Relaxed structures: Rb2S

One point defect at a time was put into Rb2S: S vacancy; Rb vacancy. The perfect cell has 24 atoms. Its lattice was held, and the atoms relaxed.

A neutral S vacancy in Rb2S (Fm-3m), 24-atom cell, relaxed in PBE (GPAW):
{"group": "Fm-3m", "cell": {"a": 15.64}, "sites": [["Rb", "32f", 0.1238, 0.1238, 0.3762], ["Rb", "32f", 0.1296, 0.1296, 0.1296], ["S", "4b", 0, 0, 0.5], ["S", "24d", 0, 0.25, 0.25]]}

A neutral Rb vacancy in Rb2S (Fm-3m), 24-atom cell, spin-polarized, relaxed in PBE (GPAW):
{"group": "F-43m", "cell": {"a": 15.64}, "sites": [["Rb", "4a", 0, 0, 0], ["Rb", "4b", 0, 0, 0.5], ["Rb", "4c", 0.25, 0.25, 0.25], ["Rb", "24f", 0, 0, 0.2502], ["Rb", "24g", 0.0143, 0.25, 0.75], ["S", "16e", 0.12, 0.12, 0.62], ["S", "16e", 0.1243, 0.1243, 0.1243]]}
